Relaxed structures: BaPdGeSi2

Films of BaPdGeSi2 with (100) faces were cut to different thicknesses. Each has the bulk's composition, and bare surfaces. Indices refer to the conventional cell of the ordered crystal (I4mm). The in-plane lattice was held at the bulk's, and all atoms relaxed.

BaPdGeSi2 (I4mm), relaxed in rev-vdW-DF2 (CP2K):
{"group": "I4mm", "cell": {"a": 4.503, "c": 10.396}, "sites": [["Ba", "2a", 0, 0, 0.9997], ["Ge", "2a", 0, 0, 0.3921], ["Pd", "2a", 0, 0, 0.6533], ["Si", "4b", 0, 0.5, 0.2516]]}

The (100) surface of BaPdGeSi2 (I4mm), 4.4 Å film, relaxed in r2SCAN (our DFT code):
10
Lattice="10.4141 0 0 0 4.452 0 0 0 15.2091" pbc="T T F"
Ba 5.224 2.226 6.158
Si 7.896 0 6.487
Si 2.599 0 6.618
Ge 9.317 2.226 6.639
Pd 1.5 2.226 6.679
Pd 6.707 0 8.53
Ge 4.11 0 8.57
Si 7.806 2.226 8.591
Si 2.689 2.226 8.722
Ba 0.017 0 9.051

The (100) surface of BaPdGeSi2 (I4mm), 4.4 Å film, relaxed in PBEsol (our DFT code):
10
Lattice="10.2318 0 0 0 4.4135 0 0 0 15.2091" pbc="T T F"
Ba 5.136 2.207 6.193
Si 7.755 0 6.509
Si 2.549 0 6.614
Pd 1.471 2.207 6.645
Ge 9.162 2.207 6.615
Ge 4.046 0 8.594
Pd 6.587 0 8.565
Si 7.665 2.207 8.595
Si 2.639 2.207 8.701
Ba 0.02 0 9.016

The (100) surface of BaPdGeSi2 (I4mm), 4.4 Å film, relaxed in rev-vdW-DF2 (CP2K):
10
Lattice="10.396 0 0 0 4.5026 0 0 0 15.2091" pbc="T T F"
Ba 5.199 2.251 6.153
Si 7.868 0 6.397
Si 2.594 0 6.589
Ge 9.301 2.251 6.577
Pd 1.529 2.251 6.715
Pd 6.727 0 8.495
Ge 4.103 0 8.632
Si 7.792 2.251 8.62
Si 2.67 2.251 8.812
Ba 0.001 0 9.056

The (100) surface of BaPdGeSi2 (I4mm), 8.8 Å film, relaxed in r2SCAN (our DFT code):
20
Lattice="10.4141 0 0 0 4.452 0 0 0 19.6274" pbc="T T F"
Ba 5.243 2.226 6.316
Si 7.838 0 6.498
Ge 9.247 2.226 6.52
Si 2.593 0 6.657
Pd 1.493 2.226 6.669
Ge 4.105 0 8.65
Pd 6.822 0 8.723
Si 2.69 2.226 8.679
Si 7.845 2.226 8.66
Ba 10.404 0 8.775
Si 7.897 0 10.948
Pd 1.615 2.226 10.905
Ba 5.197 2.226 10.853
Si 2.638 0 10.968
Ge 9.312 2.226 10.978
Pd 6.7 0 12.959
Si 7.8 2.226 12.971
Ge 4.04 0 13.107
Si 2.631 2.226 13.129
Ba 0.036 0 13.312

The (100) surface of BaPdGeSi2 (I4mm), 8.8 Å film, relaxed in PBEsol (our DFT code):
20
Lattice="10.2318 0 0 0 4.4135 0 0 0 19.6274" pbc="T T F"
Ba 5.147 2.207 6.368
Si 7.701 0 6.535
Ge 9.108 2.207 6.527
Si 2.537 0 6.67
Pd 1.458 2.207 6.667
Ge 4.063 0 8.666
Pd 6.678 0 8.739
Si 2.639 2.207 8.69
Si 7.714 2.207 8.677
Ba 10.215 0 8.776
Si 7.755 0 10.938
Pd 1.563 2.207 10.889
Ba 5.099 2.207 10.852
Si 2.598 0 10.95
Ge 9.179 2.207 10.962
Pd 6.574 0 12.96
Si 7.653 2.207 12.957
Ge 3.992 0 13.101
Si 2.585 2.207 13.093
Ba 0.031 0 13.259

The (100) surface of BaPdGeSi2 (I4mm), 8.8 Å film, relaxed in rev-vdW-DF2 (CP2K):
20
Lattice="10.396 0 0 0 4.5026 0 0 0 19.6274" pbc="T T F"
Ba 5.229 2.251 6.275
Si 7.804 0 6.434
Ge 9.246 2.251 6.449
Si 2.576 0 6.558
Pd 1.507 2.251 6.632
Ge 4.1 0 8.624
Si 7.834 2.251 8.638
Pd 6.814 0 8.696
Si 2.672 2.251 8.691
Ba 0.002 0 8.762
Si 7.87 0 10.937
Pd 1.616 2.251 10.932
Ba 5.2 2.251 10.865
Si 2.636 0 10.99
Ge 9.298 2.251 11.003
Pd 6.705 0 12.995
Si 7.774 2.251 13.07
Ge 4.048 0 13.178
Si 2.606 2.251 13.194
Ba 0.031 0 13.352
